Relaxed structures: CuBS2

In CuBS2, one B atom in 8 was replaced by Sb, Te or Pt. All runs used one cell of 32 atoms, in which the atoms and the lattice relaxed.

CuBS2 (I-42d), relaxed in HSE12s:
{"group": "I-42d", "cell": {"a": 5.052, "c": 8.9}, "sites": [["B", "4b", 0, 0, 0.5], ["Cu", "4a", 0, 0, 0], ["S", "8d", 0.1895, 0.75, 0.625]]}

Sb substituting for B in CuBS2 (I-42d), 1 in 8, relaxed in r2SCAN:
{"group": "I-4", "cell": {"a": 7.132, "c": 19.005}, "sites": [["B", "2b", 0, 0, 0.5], ["B", "2c", 0, 0.5, 0.25], ["B", "2d", 0, 0.5, 0.75], ["B", "8g", 0.2251, 0.2389, 0.6332], ["Cu", "4e", 0, 0, 0.2371], ["Cu", "4f", 0, 0.5, 0.0047], ["Cu", "8g", 0.2444, 0.2543, 0.3709], ["S", "8g", 0.0139, 0.2609, 0.6969], ["S", "8g", 0.0246, 0.7804, 0.4365], ["S", "8g", 0.035, 0.7215, 0.9176], ["S", "8g", 0.0368, 0.2852, 0.1863], ["Sb", "2a", 0, 0, 0]]}

Sb substituting for B in CuBS2 (I-42d), 1 in 8, relaxed in PBEsol:
{"group": "I-4", "cell": {"a": 7.058, "c": 18.922}, "sites": [["B", "2b", 0, 0, 0.5], ["B", "2c", 0, 0.5, 0.25], ["B", "2d", 0, 0.5, 0.75], ["B", "8g", 0.2245, 0.2374, 0.633], ["Cu", "4e", 0, 0, 0.2362], ["Cu", "4f", 0, 0.5, 0.0056], ["Cu", "8g", 0.2448, 0.7453, 0.1292], ["S", "8g", 0.0123, 0.2598, 0.697], ["S", "8g", 0.0233, 0.7798, 0.4363], ["S", "8g", 0.0345, 0.7185, 0.9179], ["S", "8g", 0.0366, 0.2849, 0.186], ["Sb", "2a", 0, 0, 0]]}

Sb substituting for B in CuBS2 (I-42d), 1 in 8, relaxed in r2SCAN+rVV10:
{"group": "I-4", "cell": {"a": 7.107, "c": 18.95}, "sites": [["B", "2b", 0, 0, 0.5], ["B", "2c", 0, 0.5, 0.25], ["B", "2d", 0, 0.5, 0.75], ["B", "8g", 0.2248, 0.2384, 0.6332], ["Cu", "4e", 0, 0, 0.2366], ["Cu", "4f", 0, 0.5, 0.0051], ["Cu", "8g", 0.2446, 0.2546, 0.371], ["S", "8g", 0.0133, 0.2604, 0.697], ["S", "8g", 0.0243, 0.7802, 0.4365], ["S", "8g", 0.0348, 0.7208, 0.9177], ["S", "8g", 0.0368, 0.2852, 0.1862], ["Sb", "2a", 0, 0, 0]]}

Sb substituting for B in CuBS2 (I-42d), 1 in 8, relaxed in HSE12s:
{"group": "I-4", "cell": {"a": 7.223, "c": 18.746}, "sites": [["B", "2b", 0, 0, 0.5], ["B", "2c", 0, 0.5, 0.25], ["B", "2d", 0, 0.5, 0.75], ["B", "8g", 0.2237, 0.238, 0.6335], ["Cu", "4e", 0, 0, 0.236], ["Cu", "4f", 0, 0.5, 0.0055], ["Cu", "8g", 0.2435, 0.2548, 0.3702], ["S", "8g", 0.0166, 0.2648, 0.6974], ["S", "8g", 0.0292, 0.7851, 0.4362], ["S", "8g", 0.0382, 0.7245, 0.9176], ["S", "8g", 0.0422, 0.2892, 0.1864], ["Sb", "2a", 0, 0, 0]]}

Te substituting for B in CuBS2 (I-42d), 1 in 8, relaxed in r2SCAN:
32
Lattice="5.0946 5.0444 0.0883 -5.0297 4.9794 -0.1083 0.2188 4.993 9.4518" pbc="T T T"
Cu -0.049 5.068 0.026
S 1.102 8.556 0.71
S -1.571 6.446 0.952
S 1.56 3.9 1.193
S 3.506 6.375 1.245
Cu 0.129 2.479 2.309
Cu -0.055 7.399 2.334
B 2.601 5.072 2.429
Te -2.543 4.199 2.501
S -1.16 9.059 3.509
S -3.804 6.034 3.626
S 1.418 6.059 3.626
S -0.608 3.819 4.034
Cu -2.311 7.416 4.694
Cu 2.685 7.594 4.801
B 0.038 10.071 4.788
B 0.445 5.005 4.974
S -0.715 6.269 5.925
S 1.074 8.812 5.898
S -3.642 8.752 6.028
S -0.868 11.298 5.973
Cu 2.721 10.025 6.896
B 0.166 7.559 7.113
B 0.255 12.548 7.079
Cu -2.27 10.072 7.241
S 1.472 11.418 8.134
S 3.959 8.641 8.17
S 1.456 6.676 8.297
S -1.092 8.473 8.306
Cu 0.057 5.184 9.271
B 2.609 12.46 9.307
B 2.796 7.698 9.417

Te substituting for B in CuBS2 (I-42d), 1 in 8, relaxed in PBEsol:
32
Lattice="5.0373 4.981 0.0883 -4.983 4.9267 -0.1046 0.2089 4.9385 9.4099" pbc="T T T"
Cu -0.063 5.01 0.033
S 1.06 8.447 0.704
S -1.571 6.363 0.974
S 1.531 3.858 1.186
S 3.467 6.306 1.24
Cu 0.114 2.451 2.275
Cu -0.052 7.31 2.344
B 2.569 5.009 2.42
Te -2.513 4.143 2.483
S -1.159 8.95 3.494
S -3.775 5.994 3.603
S 1.398 6.004 3.608
S -0.586 3.745 4.019
Cu -2.295 7.331 4.679
Cu 2.647 7.51 4.794
B 0.022 9.962 4.757
B 0.445 4.953 4.952
S -0.722 6.198 5.893
S 1.057 8.714 5.862
S -3.597 8.657 6.008
S -0.883 11.174 5.952
Cu 2.679 9.908 6.853
B 0.239 12.404 7.049
B 0.156 7.478 7.08
Cu -2.253 9.959 7.224
S 3.908 8.551 8.135
S 1.439 11.271 8.103
S 1.436 6.597 8.263
S -1.084 8.385 8.281
Cu 0.045 5.134 9.228
B 2.572 12.308 9.275
B 2.749 7.615 9.376

Te substituting for B in CuBS2 (I-42d), 1 in 8, relaxed in r2SCAN+rVV10:
32
Lattice="5.0759 5.0259 0.0913 -5.0108 4.9606 -0.1117 0.2247 4.974 9.4216" pbc="T T T"
Cu -0.05 5.051 0.03
S 1.084 8.52 0.714
S -1.574 6.419 0.952
S 1.55 3.889 1.192
S 3.494 6.354 1.243
Cu 0.128 2.464 2.295
Cu -0.056 7.35 2.341
B 2.594 5.053 2.423
Te -2.521 4.178 2.48
S -1.151 9.024 3.494
S -3.781 6.013 3.602
S 1.417 6.042 3.617
S -0.596 3.804 4.022
Cu -2.294 7.382 4.671
Cu 2.682 7.568 4.787
B 0.041 10.034 4.766
B 0.454 4.988 4.963
S -0.71 6.246 5.907
S 1.075 8.78 5.876
S -3.613 8.718 6.007
S -0.863 11.259 5.951
Cu 2.713 9.986 6.867
B 0.169 7.535 7.091
B 0.26 12.501 7.054
Cu -2.254 10.036 7.22
S 3.95 8.615 8.145
S 1.471 11.371 8.109
S 1.457 6.653 8.272
S -1.083 8.446 8.285
Cu 0.064 5.167 9.241
B 2.602 12.412 9.282
B 2.788 7.675 9.388

Pt substituting for B in CuBS2 (I-42d), 1 in 8, spin-polarized, relaxed in r2SCAN:
32
Lattice="4.9369 5.0277 -0.0097 -4.9747 5.0656 -0.082 0.0486 4.9609 9.2936" pbc="T T T"
Cu -0.112 5.091 0.006
S -1.514 6.631 0.745
S 1.403 8.677 0.983
S 1.432 3.816 1.121
S 3.438 6.262 1.119
Cu -0.052 7.435 2.22
B 2.466 5.021 2.291
Pt -2.106 5.128 2.279
Cu -0.003 2.478 2.354
S -1.26 9.079 3.38
S 1.208 5.955 3.468
S -3.8 6.111 3.557
S -1.122 3.765 3.79
Cu -2.425 7.53 4.586
B -0.047 10.066 4.61
B 0.078 4.886 4.739
Cu 2.408 7.36 4.75
S 0.926 8.76 5.733
S -0.941 6.246 5.751
S -3.873 8.782 5.827
S -1.017 11.253 5.826
Cu 2.436 10.044 6.796
B -0.023 7.51 6.916
B 0.002 12.555 6.883
Cu -2.474 10.037 7.058
S 3.732 8.627 7.97
S 1.222 11.479 8.014
S 1.237 6.591 8.085
S -1.25 8.443 8.111
B 2.489 7.692 9.1
Cu -4.859 10.019 9.173
B 2.433 12.433 9.206

Pt substituting for B in CuBS2 (I-42d), 1 in 8, spin-polarized, relaxed in PBEsol:
32
Lattice="4.8863 4.9754 -0.0073 -4.9273 5.0163 -0.0837 0.0505 4.9113 9.2592" pbc="T T T"
Cu -0.111 5.02 -0.001
S -1.487 6.57 0.724
S 1.377 8.59 0.998
S 1.409 3.776 1.123
S 3.413 6.197 1.116
Cu -0.069 7.342 2.225
Cu -0.009 2.459 2.335
B 2.444 4.968 2.285
Pt -2.072 5.075 2.252
S -1.249 8.981 3.366
S 1.197 5.902 3.457
S -3.762 6.061 3.531
S -1.115 3.721 3.775
Cu -2.398 7.455 4.57
B -0.046 9.966 4.587
B 0.084 4.839 4.721
Cu 2.384 7.28 4.744
S -0.936 6.187 5.723
S 0.922 8.672 5.71
S -3.823 8.695 5.804
S -1.015 11.137 5.809
Cu 2.41 9.948 6.764
B -0.026 7.437 6.891
B 0.001 12.43 6.86
Cu -2.454 9.939 7.043
S 3.698 8.558 7.939
S 1.207 11.355 7.989
S 1.222 6.522 8.062
S -1.242 8.365 8.086
B 2.459 7.63 9.066
Cu -4.806 9.92 9.138
B 2.409 12.301 9.181

Pt substituting for B in CuBS2 (I-42d), 1 in 8, spin-polarized, relaxed in r2SCAN+rVV10:
32
Lattice="4.9199 5.0093 -0.0091 -4.9598 5.0493 -0.0848 0.0507 4.9415 9.2644" pbc="T T T"
Cu -0.114 5.07 0.012
S -1.508 6.616 0.733
S 1.393 8.648 0.988
S 1.423 3.802 1.118
S 3.428 6.239 1.115
Cu -0.057 7.399 2.22
Cu -0.005 2.47 2.34
B 2.458 5.002 2.283
Pt -2.086 5.113 2.263
S -1.258 9.044 3.366
S 1.204 5.934 3.458
S -3.787 6.091 3.536
S -1.119 3.747 3.778
Cu -2.415 7.5 4.567
B -0.047 10.029 4.59
B 0.081 4.866 4.725
Cu 2.4 7.33 4.738
S -0.939 6.224 5.729
S 0.924 8.729 5.711
S -3.854 8.75 5.805
S -1.016 11.211 5.806
Cu 2.426 10.01 6.77
B -0.025 7.484 6.893
B 0.002 12.51 6.859
Cu -2.467 10.002 7.038
S 3.722 8.603 7.943
S 1.216 11.434 7.99
S 1.232 6.567 8.059
S -1.247 8.415 8.087
B 2.479 7.671 9.067
Cu -4.837 9.985 9.144
B 2.424 12.386 9.18

Pt substituting for B in CuBS2 (I-42d), 1 in 8, spin-polarized, relaxed in HSE12s:
32
Lattice="4.9776 5.0959 -0.0145 -5.0161 5.1348 -0.0832 0.0463 5.0219 9.1805" pbc="T T T"
Cu -0.113 5.168 -0.013
S -1.579 6.706 0.744
S 1.466 8.797 0.956
S 1.474 3.873 1.096
S 3.428 6.346 1.096
Cu -0.042 7.575 2.194
Cu -0.004 2.514 2.312
B 2.478 5.087 2.252
Pt -2.143 5.192 2.278
S -1.27 9.248 3.329
S 1.19 5.981 3.411
S -3.819 6.167 3.527
S -1.154 3.826 3.772
Cu -2.421 7.649 4.531
B -0.045 10.191 4.554
B 0.071 4.946 4.687
Cu 2.394 7.424 4.69
S -0.917 6.317 5.685
S 0.895 8.876 5.657
S -0.984 11.408 5.742
S -3.938 8.899 5.754
Cu 2.452 10.172 6.713
B -0.023 7.606 6.823
B 0.005 12.724 6.792
Cu -2.481 10.169 6.97
S 3.767 8.697 7.872
S 1.223 11.672 7.912
S 1.254 6.716 7.967
S -1.258 8.511 8.003
B 2.501 7.79 8.982
Cu -4.894 10.165 9.059
B 2.466 12.589 9.081
